Relaxed structures: Ta2O5

The amount of H in Ta2O5 was varied, by putting it in place of one O atom (site 3 of 3) in cells of 28, 14 and 7 atoms. In each cell the atoms and the lattice relaxed.

Ta2O5 (Cmmm), relaxed in r2SCAN+D3(BJ) (our DFT code):
{"group": "Cmmm", "cell": {"a": 3.833, "b": 13.018, "c": 3.855}, "sites": [["O", "2b", 0, 0.5, 0], ["O", "4i", 0, 0.1851, 0], ["O", "4j", 0, 0.3505, 0.5], ["Ta", "4i", 0, 0.3543, 0]]}

Ta2O5 (Cmmm), relaxed in HSEsol (our DFT code):
{"group": "Cmmm", "cell": {"a": 3.817, "b": 12.94, "c": 3.833}, "sites": [["O", "2a", 0, 0, 0], ["O", "4i", 0, 0.3144, 0], ["O", "4j", 0, 0.1492, 0.5], ["Ta", "4i", 0, 0.146, 0]]}

H substituting for O (site 3 of 3) in Ta2O5 (Cmmm), 5% H, relaxed in r2SCAN (our DFT code):
{"group": "C2/m", "cell": {"a": 13.603, "b": 7.694, "c": 8.697, "beta": 121.79}, "sites": [["H", "2b", 0, 0.5, 0], ["O", "2a", 0, 0, 0], ["O", "4i", 0.0127, 0, 0.6592], ["O", "4i", 0.0134, 0.5, 0.6593], ["O", "4i", 0.2332, 0, 0.8434], ["O", "4i", 0.2341, 0.5, 0.8444], ["O", "4i", 0.2488, 0.5, 0.4969], ["O", "8j", 0.1051, 0.2534, 0.9357], ["O", "8j", 0.1382, 0.2502, 0.5765], ["Ta", "4i", 0.1067, 0, 0.9245], ["Ta", "4i", 0.1161, 0.5, 0.9241], ["Ta", "4i", 0.1396, 0.5, 0.5686], ["Ta", "4i", 0.1402, 0, 0.573]]}

H substituting for O (site 3 of 3) in Ta2O5 (Cmmm), 5% H, relaxed in PBEsol (our DFT code):
{"group": "C2/m", "cell": {"a": 13.58, "b": 7.694, "c": 8.687, "beta": 121.72}, "sites": [["H", "2b", 0, 0.5, 0], ["O", "2a", 0, 0, 0], ["O", "4i", 0.0127, 0, 0.6592], ["O", "4i", 0.0136, 0.5, 0.6594], ["O", "4i", 0.2332, 0, 0.8436], ["O", "4i", 0.2345, 0.5, 0.8441], ["O", "4i", 0.2487, 0.5, 0.4966], ["O", "8j", 0.1049, 0.2534, 0.936], ["O", "8j", 0.1381, 0.2502, 0.5766], ["Ta", "4i", 0.1071, 0, 0.9246], ["Ta", "4i", 0.1163, 0.5, 0.924], ["Ta", "4i", 0.1393, 0.5, 0.5688], ["Ta", "4i", 0.1399, 0, 0.5731]]}

H substituting for O (site 3 of 3) in Ta2O5 (Cmmm), 5% H, relaxed in r2SCAN+D3(BJ) (our DFT code):
{"group": "C2/m", "cell": {"a": 13.579, "b": 7.688, "c": 8.682, "beta": 121.79}, "sites": [["H", "2b", 0, 0.5, 0], ["O", "2a", 0, 0, 0], ["O", "4i", 0.0128, 0, 0.6592], ["O", "4i", 0.0133, 0.5, 0.6594], ["O", "4i", 0.2334, 0, 0.8433], ["O", "4i", 0.2341, 0.5, 0.8445], ["O", "4i", 0.249, 0.5, 0.4973], ["O", "8j", 0.1049, 0.2534, 0.9358], ["O", "8j", 0.1382, 0.2502, 0.5768], ["Ta", "4i", 0.1069, 0, 0.9248], ["Ta", "4i", 0.1157, 0.5, 0.9244], ["Ta", "4i", 0.1396, 0.5, 0.569], ["Ta", "4i", 0.1402, 0, 0.5729]]}

H substituting for O (site 3 of 3) in Ta2O5 (Cmmm), 10% H, spin-polarized, relaxed in r2SCAN (our DFT code):
{"group": "C2/m", "cell": {"a": 7.767, "b": 7.696, "c": 6.738, "beta": 106.96}, "sites": [["H", "2c", 0, 0, 0.5], ["O", "2d", 0, 0.5, 0.5], ["O", "4i", 0.1543, 0.5, 0.1294], ["O", "4i", 0.1601, 0, 0.1225], ["O", "8j", 0.0676, 0.2474, 0.7765], ["Ta", "4i", 0.0708, 0.5, 0.7915], ["Ta", "4i", 0.0745, 0, 0.7976]]}

H substituting for O (site 3 of 3) in Ta2O5 (Cmmm), 10% H, spin-polarized, relaxed in PBEsol (our DFT code):
{"group": "C2/m", "cell": {"a": 7.768, "b": 7.694, "c": 6.74, "beta": 106.81}, "sites": [["H", "2c", 0, 0, 0.5], ["O", "2d", 0, 0.5, 0.5], ["O", "4i", 0.1554, 0.5, 0.1302], ["O", "4i", 0.1595, 0, 0.125], ["O", "8j", 0.0687, 0.2471, 0.7782], ["Ta", "4i", 0.0704, 0.5, 0.7913], ["Ta", "4i", 0.0766, 0, 0.8029]]}

H substituting for O (site 3 of 3) in Ta2O5 (Cmmm), 10% H, spin-polarized, relaxed in r2SCAN+D3(BJ) (our DFT code):
{"group": "C2/m", "cell": {"a": 7.751, "b": 7.689, "c": 6.724, "beta": 106.93}, "sites": [["H", "2c", 0, 0, 0.5], ["O", "2d", 0, 0.5, 0.5], ["O", "4i", 0.1544, 0.5, 0.1297], ["O", "4i", 0.1597, 0, 0.1225], ["O", "8j", 0.0677, 0.2474, 0.7758], ["Ta", "4i", 0.0713, 0.5, 0.7918], ["Ta", "4i", 0.0744, 0, 0.7966]]}

H substituting for O (site 3 of 3) in Ta2O5 (Cmmm), 10% H, spin-polarized, relaxed in HSEsol (our DFT code):
{"group": "C2/m", "cell": {"a": 7.71, "b": 7.644, "c": 6.714, "beta": 107.4}, "sites": [["H", "2c", 0, 0, 0.5], ["O", "2d", 0, 0.5, 0.5], ["O", "4i", 0.1549, 0.5, 0.1279], ["O", "4i", 0.1616, 0, 0.1211], ["O", "8j", 0.064, 0.2474, 0.7756], ["Ta", "4i", 0.0693, 0.5, 0.7915], ["Ta", "4i", 0.0719, 0, 0.7961]]}

H substituting for O (site 3 of 3) in Ta2O5 (Cmmm), 20% H, relaxed in r2SCAN (our DFT code):
7
Lattice="-3.7773 0 0.0294 0 3.7901 0 -1.9372 0 -6.2171" pbc="T T T"
O -2.764 3.771 -5.482
Ta -4.671 3.771 -4.813
O -4.588 1.876 -4.544
H -1.589 3.771 -3.116
O -0.788 1.876 -1.671
Ta -0.867 3.771 -1.401
O -2.727 3.771 -0.733

H substituting for O (site 3 of 3) in Ta2O5 (Cmmm), 20% H, relaxed in PBEsol (our DFT code):
7
Lattice="-3.7731 0 0.0294 0 3.782 0 -1.9349 0 -6.1879" pbc="T T T"
O -2.754 3.763 -5.456
Ta -4.658 3.763 -4.789
O -4.571 1.872 -4.504
H -1.637 3.763 -3.101
O -0.775 1.872 -1.682
Ta -0.858 3.763 -1.396
O -2.718 3.763 -0.729

H substituting for O (site 3 of 3) in Ta2O5 (Cmmm), 20% H, relaxed in LDA (Quantum ESPRESSO):
7
Lattice="-3.7502 0 0.0292 0 3.7641 0 -1.9229 0 -6.1265" pbc="T T T"
O -2.735 3.745 -5.4
Ta -4.625 3.745 -4.736
O -4.535 1.863 -4.448
H -1.657 3.745 -3.07
O -0.763 1.863 -1.677
Ta -0.849 3.745 -1.387
O -2.698 3.745 -0.723

H substituting for O (site 3 of 3) in Ta2O5 (Cmmm), 20% H, relaxed in r2SCAN+D3(BJ) (our DFT code):
7
Lattice="-3.7675 0 0.0294 0 3.7858 0 -1.9321 0 -6.1835" pbc="T T T"
O -2.752 3.767 -5.449
Ta -4.654 3.767 -4.778
O -4.567 1.874 -4.51
H -1.62 3.767 -3.099
O -0.777 1.874 -1.672
Ta -0.86 3.767 -1.402
O -2.715 3.767 -0.732
